Relaxed structures: Cs4HfTiCl12

Hydrostatic pressure was applied to Cs4HfTiCl12. The atoms and the lattice relaxed at each pressure.

Cs4HfTiCl12 (R-3m), at 2 GPa, relaxed in PBEsol (VASP):
{"group": "R-3m", "cell": {"a": 6.982, "c": 34.166}, "sites": [["Cl", "18h", 0.0058, 0.5029, 0.6255], ["Cl", "18h", 0.0183, 0.5091, 0.1273], ["Cs", "6c", 0, 0, 0.1258], ["Cs", "6c", 0, 0, 0.3757], ["Hf", "3a", 0, 0, 0], ["Ti", "3b", 0, 0, 0.5]]}

Cs4HfTiCl12 (R-3m), at 4 GPa, relaxed in PBEsol (VASP):
{"group": "R-3m", "cell": {"a": 6.828, "c": 33.414}, "sites": [["Cl", "18h", 0.0001, 0.5, 0.3752], ["Cl", "18h", 0.0123, 0.5061, 0.1266], ["Cs", "6c", 0, 0, 0.1257], ["Cs", "6c", 0, 0, 0.3756], ["Hf", "3a", 0, 0, 0], ["Ti", "3b", 0, 0, 0.5]]}

Cs4HfTiCl12 (R-3m), at 8 GPa, relaxed in PBEsol (VASP):
{"group": "R-3m", "cell": {"a": 6.631, "c": 32.449}, "sites": [["Cl", "18h", 0.0049, 0.5025, 0.1257], ["Cl", "18h", 0.0071, 0.5036, 0.3762], ["Cs", "6c", 0, 0, 0.1257], ["Cs", "6c", 0, 0, 0.3755], ["Hf", "3a", 0, 0, 0], ["Ti", "3b", 0, 0, 0.5]]}
